Crystal record: SiWO5 (Pm)

SiWO5 was modelled from SnWO5 (Pm; itself made from Ta2O5 by substitution) by replacing Sn by Si.

Structure relaxed by PBEsol in the program VASP. Also run on that structure: the hybrid HSE06@PBE (GPAW). Relaxed separately: the machine-learned potential PET-OMAD-S.

Computing times, on virtual CPUs of a shared server
Method | k-points | One run
PBEsol (VASP) | 10×10×6 | not given
HSE06@PBE (GPAW) | 6×5×3 | 6.1 min on 4 CPUs
PET-OMAD-S | n/a | under 1 s on 1 CPU
One run is the wall time to compute the 7-atom cell from scratch, at fixed geometry with those k-points, plus any analysis of its bands, orbitals and charges, which differs between methods.

An atom moved by 1.0 Å as the cell relaxed, so its bonds may not be those that it was built with. The cell's proportions changed by 58% as it relaxed. The HSE06@PBE k-mesh misses a band edge, which was reached by a step of 0.14 eV along the PBEsol bands. Spin-orbit coupling is left out of the properties listed below, though the crystal holds W.

The crystal is monoclinic (Pm). Its primitive cell in fractional coordinates:
a, b, c = 5.004, 3.259, 6.369 Å; α, β, γ = 90°, 114.21°, 90°
O 0.64 0.5 0.7724
O 0.4871 0.5 0.2586
O 0.3209 0 0.9146
O 0.8945 0 0.0681
O 0.321 0 0.4988
Si 0.5538 0 0.7891
W 0.2828 0 0.1983

Si has 5 O at 1.66 to 1.89 Å; W has 5 O at 1.77 to 1.89 Å.

At 0 K, PET-OMAD-S finds it unstable against strain.

Property | Method and value
Band gap (eV) | PBEsol gives 2.59, HSE06@PBE gives 4.31
Formation energy (eV/atom) | PBEsol gives −2.240
Volume per atom (Å³) | PBEsol gives 13.53, PET-OMAD-S gives 13.47

In PBEsol the gap is direct; the valence edge is mainly O p; the conduction edge is mainly W d and O p.